Relaxed structures: YCu4Al2

Films of YCu4Al2 with (101) faces were cut to different thicknesses. Each has the bulk's composition, and bare surfaces. Indices refer to the conventional cell of the ordered crystal (I4/mmm). The in-plane lattice was held at the bulk's, and all atoms relaxed.

The (101) surface of YCu4Al2 (I4/mmm), 4.0 Å film, relaxed in r2SCAN:
7
Lattice="5.1677 -0.0002 0 -1.2607 5.0115 0 0 0 15.4502" pbc="T T F"
Cu 0.157 1.392 6.581
Al 0.112 3.941 6.638
Cu 2.595 4.519 6.581
Y 2.647 1.965 7.725
Al -1.247 5.001 8.812
Cu -0.032 2.539 8.869
Cu 1.437 4.423 8.869

The (101) surface of YCu4Al2 (I4/mmm), 4.0 Å film, relaxed in PBEsol:
7
Lattice="5.1432 0.0014 0 -1.2531 4.9882 0 0 0 15.4502" pbc="T T F"
Cu 0.164 1.382 6.59
Al 0.112 3.924 6.625
Cu 2.59 4.494 6.59
Y 2.635 1.957 7.725
Al -1.239 4.977 8.825
Cu -0.037 2.531 8.861
Cu 1.427 4.409 8.861

The (101) surface of YCu4Al2 (I4/mmm), 7.9 Å film, relaxed in r2SCAN:
14
Lattice="5.1677 -0.0002 0 -1.2607 5.0115 0 0 0 19.4103" pbc="T T F"
Cu 0.132 1.395 6.63
Al 0.128 3.929 6.61
Cu 2.586 4.543 6.63
Y 2.592 2.008 7.73
Al -1.151 4.926 8.731
Cu -0.124 2.582 8.972
Cu 1.372 4.502 8.972
Cu 1.4 1.394 10.438
Cu 2.896 3.313 10.438
Al 3.924 0.97 10.679
Y 0.18 3.888 11.68
Cu 0.186 1.353 12.78
Al 2.644 1.967 12.8
Cu 2.641 4.501 12.78

The (101) surface of YCu4Al2 (I4/mmm), 7.9 Å film, relaxed in PBEsol:
14
Lattice="5.1432 0.0014 0 -1.2531 4.9882 0 0 0 19.4103" pbc="T T F"
Cu 0.126 1.398 6.647
Al 0.121 3.917 6.609
Cu 2.565 4.526 6.647
Y 2.578 2.001 7.743
Al -1.147 4.905 8.732
Cu -0.126 2.572 8.974
Cu 1.365 4.485 8.974
Cu 1.396 1.385 10.436
Cu 2.887 3.298 10.436
Al 3.908 0.965 10.678
Y 0.183 3.869 11.667
Cu 0.196 1.344 12.763
Al 2.64 1.953 12.801
Cu 2.635 4.472 12.763

The (101) surface of YCu4Al2 (I4/mmm), 11.9 Å film, relaxed in r2SCAN:
21
Lattice="5.1677 -0.0002 0 -1.2607 5.0115 0 0 0 23.3704" pbc="T T F"
Cu 0.141 1.403 6.633
Al 0.126 3.931 6.613
Cu 2.581 4.532 6.633
Y 2.596 2.005 7.763
Al -1.152 4.926 8.706
Cu -0.13 2.587 8.977
Cu 1.366 4.506 8.977
Cu 1.377 1.42 10.469
Cu 2.866 3.329 10.469
Al 3.965 0.937 10.675
Y 0.126 3.931 11.685
Al 2.714 1.913 12.696
Cu 0.135 1.43 12.901
Cu 2.553 4.532 12.901
Cu 1.642 0.262 14.393
Cu 4.053 3.355 14.393
Al 1.403 2.935 14.664
Y 4.084 0.845 15.608
Cu 1.371 1.447 16.738
Cu 2.838 3.329 16.738
Al 0.126 3.931 16.758

The (101) surface of YCu4Al2 (I4/mmm), 11.9 Å film, relaxed in PBEsol:
21
Lattice="5.1432 0.0014 0 -1.2531 4.9882 0 0 0 23.3704" pbc="T T F"
Al 0.118 3.919 6.621
Cu 0.133 1.406 6.659
Cu 2.559 4.517 6.659
Y 2.578 2.002 7.783
Al -1.147 4.906 8.719
Cu -0.136 2.578 8.99
Cu 1.356 4.493 8.99
Cu 1.369 1.412 10.478
Cu 2.855 3.318 10.478
Al 3.945 0.935 10.679
Y 0.126 3.913 11.685
Al 2.704 1.903 12.691
Cu 0.137 1.425 12.892
Cu 2.541 4.509 12.892
Cu 1.642 0.259 14.381
Cu 4.039 3.334 14.381
Al 1.4 2.92 14.651
Y 4.071 0.837 15.587
Cu 1.373 1.431 16.711
Cu 2.837 3.309 16.711
Al 0.134 3.907 16.749
